Relaxed structures: ScPb2TaO6

In ScPb2TaO6, every Pb atom was replaced by Ge, Sn or Ba. Each began in the structure of ScPb2TaO6, and the atoms and the lattice relaxed within its symmetry.

ScGe2TaO6 (Amm2), relaxed in TPSS (VASP):
{"group": "Amm2", "cell": {"a": 7.937, "b": 5.819, "c": 5.793}, "sites": [["Ge", "4c", 0.298, 0, 0.9114], ["O", "4c", 0.2461, 0, 0.5864], ["O", "4d", 0, 0.2485, 0.3015], ["O", "4e", 0.5, 0.2089, 0.8081], ["Sc", "2b", 0.5, 0, 0.4923], ["Ta", "2a", 0, 0, 0.5071]]}

ScSn2TaO6 (Amm2), relaxed in TPSS (VASP):
{"group": "Amm2", "cell": {"a": 8.057, "b": 5.845, "c": 5.89}, "sites": [["O", "4c", 0.2403, 0, 0.5687], ["O", "4d", 0, 0.2489, 0.7928], ["O", "4e", 0.5, 0.2196, 0.8049], ["Sc", "2b", 0.5, 0, 0.5051], ["Sn", "4c", 0.2812, 0, 0.9407], ["Ta", "2a", 0, 0, 0.4948]]}

ScBa2TaO6 (Amm2), relaxed in TPSS (VASP):
{"group": "Amm2", "cell": {"a": 8.328, "b": 5.83, "c": 5.833}, "sites": [["Ba", "4c", 0.2713, 0, 0.0186], ["O", "4c", 0.235, 0, 0.5264], ["O", "4d", 0, 0.2487, 0.2745], ["O", "4e", 0.5, 0.2495, 0.2717], ["Sc", "2b", 0.5, 0, 0.5216], ["Ta", "2a", 0, 0, 0.5101]]}

ScBa2TaO6 (Amm2), held on the lattice of ScPb2TaO6, relaxed in TPSS (VASP):
{"group": "Amm2", "cell": {"a": 8.159, "b": 5.805, "c": 5.868}, "sites": [["Ba", "4c", 0.2709, 0, 0.0179], ["O", "4c", 0.2371, 0, 0.5286], ["O", "4d", 0, 0.2484, 0.2738], ["O", "4e", 0.5, 0.2493, 0.2719], ["Sc", "2b", 0.5, 0, 0.5219], ["Ta", "2a", 0, 0, 0.5077]]}
